Relaxed structures: Mg2Cd3Se3Te2

Biaxial strain was applied to Mg2Cd3Se3Te2 in the (10-10) plane. Positive strain is tensile. Indices refer to the conventional cell of the ordered crystal (R3m). The atoms and the rest of the lattice relaxed, so that the only stress is the imposed one.

Mg2Cd3Se3Te2 (R3m), relaxed in r2SCAN (VASP):
{"group": "R3m", "cell": {"a": 4.418, "c": 53.939}, "sites": [["Cd", "3a", 0, 0, 0.1991], ["Cd", "3a", 0, 0, 0.3979], ["Cd", "3a", 0, 0, 0.6056], ["Mg", "3a", 0, 0, 0.0023], ["Mg", "3a", 0, 0, 0.7947], ["Se", "3a", 0, 0, 0.3486], ["Se", "3a", 0, 0, 0.7471], ["Se", "3a", 0, 0, 0.9547], ["Te", "3a", 0, 0, 0.1469], ["Te", "3a", 0, 0, 0.5532]]}

Mg2Cd3Se3Te2 (R3m), relaxed in PBEsol (VASP):
{"group": "R3m", "cell": {"a": 4.393, "c": 53.573}, "sites": [["Cd", "3a", 0, 0, 0.3945], ["Cd", "3a", 0, 0, 0.6021], ["Cd", "3a", 0, 0, 0.8006], ["Mg", "3a", 0, 0, 0.2053], ["Mg", "3a", 0, 0, 0.9977], ["Se", "3a", 0, 0, 0.0457], ["Se", "3a", 0, 0, 0.2532], ["Se", "3a", 0, 0, 0.6514], ["Te", "3a", 0, 0, 0.4468], ["Te", "3a", 0, 0, 0.8527]]}

Mg2Cd3Se3Te2 (R3m), -1.5% biaxial strain in the (10-10) plane, relaxed in r2SCAN (VASP):
{"group": "Cm", "cell": {"a": 7.772, "b": 4.352, "c": 17.936, "beta": 99.11}, "sites": [["Cd", "2a", 0.1016, 0.5, 0.8057], ["Cd", "2a", 0.298, 0.5, 0.4021], ["Cd", "2a", 0.3919, 0, 0.1821], ["Mg", "2a", 0.2048, 0, 0.6157], ["Mg", "2a", 0.4963, 0.5, 0.9923], ["Se", "2a", 0.046, 0, 0.1362], ["Se", "2a", 0.153, 0.5, 0.9552], ["Se", "2a", 0.2556, 0, 0.7596], ["Te", "2a", 0.3557, 0.5, 0.5603], ["Te", "2a", 0.4471, 0, 0.3407]]}

Mg2Cd3Se3Te2 (R3m), -1.5% biaxial strain in the (10-10) plane, relaxed in PBEsol (VASP):
{"group": "Cm", "cell": {"a": 7.731, "b": 4.327, "c": 17.814, "beta": 99.13}, "sites": [["Cd", "2a", 0.108, 0.5, 0.8178], ["Cd", "2a", 0.202, 0, 0.5987], ["Cd", "2a", 0.3985, 0, 0.1942], ["Mg", "2a", 0.004, 0, 0.0078], ["Mg", "2a", 0.2955, 0.5, 0.3843], ["Se", "2a", 0.2441, 0.5, 0.2394], ["Se", "2a", 0.347, 0, 0.0447], ["Se", "2a", 0.4535, 0.5, 0.8628], ["Te", "2a", 0.0525, 0.5, 0.6593], ["Te", "2a", 0.1449, 0, 0.441]]}

Mg2Cd3Se3Te2 (R3m), -3% biaxial strain in the (10-10) plane, relaxed in r2SCAN (VASP):
{"group": "Cm", "cell": {"a": 7.896, "b": 4.286, "c": 17.712, "beta": 100.17}, "sites": [["Cd", "2a", 0.1011, 0.5, 0.8051], ["Cd", "2a", 0.2945, 0.5, 0.4015], ["Cd", "2a", 0.3891, 0, 0.1808], ["Mg", "2a", 0.2045, 0, 0.6154], ["Mg", "2a", 0.495, 0.5, 0.9913], ["Se", "2a", 0.0467, 0, 0.1366], ["Se", "2a", 0.1548, 0.5, 0.9562], ["Se", "2a", 0.2585, 0, 0.7606], ["Te", "2a", 0.3587, 0.5, 0.5613], ["Te", "2a", 0.4471, 0, 0.3411]]}

Mg2Cd3Se3Te2 (R3m), -3% biaxial strain in the (10-10) plane, relaxed in PBEsol (VASP):
{"group": "Cm", "cell": {"a": 7.859, "b": 4.261, "c": 17.593, "beta": 100.21}, "sites": [["Cd", "2a", 0.1111, 0.5, 0.8192], ["Cd", "2a", 0.2058, 0, 0.5994], ["Cd", "2a", 0.3982, 0, 0.1946], ["Mg", "2a", 0.0057, 0, 0.0089], ["Mg", "2a", 0.2958, 0.5, 0.3846], ["Se", "2a", 0.2405, 0.5, 0.2383], ["Se", "2a", 0.3451, 0, 0.0435], ["Se", "2a", 0.4531, 0.5, 0.8625], ["Te", "2a", 0.0529, 0.5, 0.6591], ["Te", "2a", 0.1418, 0, 0.4399]]}

Mg2Cd3Se3Te2 (R3m), -4.5% biaxial strain in the (10-10) plane, relaxed in r2SCAN (VASP):
{"group": "Cm", "cell": {"a": 8.023, "b": 4.219, "c": 17.492, "beta": 101.22}, "sites": [["Cd", "2a", 0.1006, 0.5, 0.8046], ["Cd", "2a", 0.2911, 0.5, 0.4008], ["Cd", "2a", 0.3861, 0, 0.1793], ["Mg", "2a", 0.2044, 0, 0.6151], ["Mg", "2a", 0.4933, 0.5, 0.9902], ["Se", "2a", 0.0474, 0, 0.137], ["Se", "2a", 0.1565, 0.5, 0.9574], ["Se", "2a", 0.2616, 0, 0.7618], ["Te", "2a", 0.3619, 0.5, 0.5625], ["Te", "2a", 0.4472, 0, 0.3414]]}

Mg2Cd3Se3Te2 (R3m), -4.5% biaxial strain in the (10-10) plane, relaxed in PBEsol (VASP):
{"group": "Cm", "cell": {"a": 7.987, "b": 4.195, "c": 17.376, "beta": 101.28}, "sites": [["Cd", "2a", 0.1141, 0.5, 0.8208], ["Cd", "2a", 0.2095, 0, 0.6001], ["Cd", "2a", 0.3984, 0, 0.1951], ["Mg", "2a", 0.0079, 0, 0.0102], ["Mg", "2a", 0.2957, 0.5, 0.3849], ["Se", "2a", 0.2371, 0.5, 0.2371], ["Se", "2a", 0.3434, 0, 0.0421], ["Se", "2a", 0.4524, 0.5, 0.8622], ["Te", "2a", 0.0532, 0.5, 0.6588], ["Te", "2a", 0.1383, 0, 0.4386]]}

Mg2Cd3Se3Te2 (R3m), -4.5% biaxial strain in the (10-10) plane, other dimensions held, relaxed in r2SCAN (VASP):
{"group": "Cm", "cell": {"a": 7.652, "b": 4.219, "c": 17.359, "beta": 98.45}, "sites": [["Cd", "2a", 0.1029, 0.5, 0.8059], ["Cd", "2a", 0.2872, 0.5, 0.4026], ["Cd", "2a", 0.3841, 0, 0.1802], ["Mg", "2a", 0.2119, 0, 0.6163], ["Mg", "2a", 0.4948, 0.5, 0.9903], ["Se", "2a", 0.043, 0, 0.1354], ["Se", "2a", 0.1564, 0.5, 0.9571], ["Se", "2a", 0.2616, 0, 0.761], ["Te", "2a", 0.367, 0.5, 0.5613], ["Te", "2a", 0.4412, 0, 0.3399]]}

Mg2Cd3Se3Te2 (R3m), -4.5% biaxial strain in the (10-10) plane, other dimensions held, relaxed in PBEsol (VASP):
{"group": "Cm", "cell": {"a": 7.609, "b": 4.195, "c": 17.242, "beta": 98.46}, "sites": [["Cd", "2a", 0.1156, 0.5, 0.8199], ["Cd", "2a", 0.2164, 0, 0.5982], ["Cd", "2a", 0.3956, 0, 0.1937], ["Mg", "2a", 0.0059, 0, 0.01], ["Mg", "2a", 0.2861, 0.5, 0.3837], ["Se", "2a", 0.2368, 0.5, 0.2379], ["Se", "2a", 0.3437, 0, 0.0425], ["Se", "2a", 0.4566, 0.5, 0.8638], ["Te", "2a", 0.062, 0.5, 0.6603], ["Te", "2a", 0.1313, 0, 0.44]]}
